Relaxed structures: MoCoSi4

In MoCoSi4 at 1.5 GPa, every Mo atom was replaced by Ni, Pd or Ir. Each began in the structure of MoCoSi4, and the atoms and the lattice relaxed at 1.5 GPa within its symmetry.

MoCoSi4 (R-3m), at 1.5 GPa, relaxed in optB88-vdW (VASP):
{"group": "R-3m", "cell": {"a": 3.641, "c": 22.417}, "sites": [["Co", "3a", 0, 0, 0], ["Mo", "3b", 0, 0, 0.5], ["Si", "6c", 0, 0, 0.101], ["Si", "6c", 0, 0, 0.3752]]}

NiCoSi4 (R-3m), at 1.5 GPa, relaxed in optB88-vdW (VASP):
{"group": "R-3m", "cell": {"a": 3.802, "c": 18.672}, "sites": [["Co", "3a", 0, 0, 0], ["Ni", "3b", 0, 0, 0.5], ["Si", "6c", 0, 0, 0.1229], ["Si", "6c", 0, 0, 0.3732]]}

PdCoSi4 (R-3m), at 1.5 GPa, relaxed in r2SCAN (VASP):
{"group": "R-3m", "cell": {"a": 3.853, "c": 19.487}, "sites": [["Co", "3a", 0, 0, 0], ["Pd", "3b", 0, 0, 0.5], ["Si", "6c", 0, 0, 0.1154], ["Si", "6c", 0, 0, 0.3699]]}

PdCoSi4 (R-3m), at 1.5 GPa, relaxed in PBEsol (Quantum ESPRESSO):
{"group": "R-3m", "cell": {"a": 3.852, "c": 19.413}, "sites": [["Co", "3a", 0, 0, 0], ["Pd", "3b", 0, 0, 0.5], ["Si", "6c", 0, 0, 0.116], ["Si", "6c", 0, 0, 0.3697]]}

PdCoSi4 (R-3m), at 1.5 GPa, relaxed in optB88-vdW (VASP):
{"group": "R-3m", "cell": {"a": 3.89, "c": 19.816}, "sites": [["Co", "3a", 0, 0, 0], ["Pd", "3b", 0, 0, 0.5], ["Si", "6c", 0, 0, 0.115], ["Si", "6c", 0, 0, 0.3702]]}

IrCoSi4 (R-3m), at 1.5 GPa, relaxed in optB88-vdW (VASP):
{"group": "R-3m", "cell": {"a": 3.878, "c": 19.659}, "sites": [["Co", "3a", 0, 0, 0], ["Ir", "3b", 0, 0, 0.5], ["Si", "6c", 0, 0, 0.1158], ["Si", "6c", 0, 0, 0.3712]]}
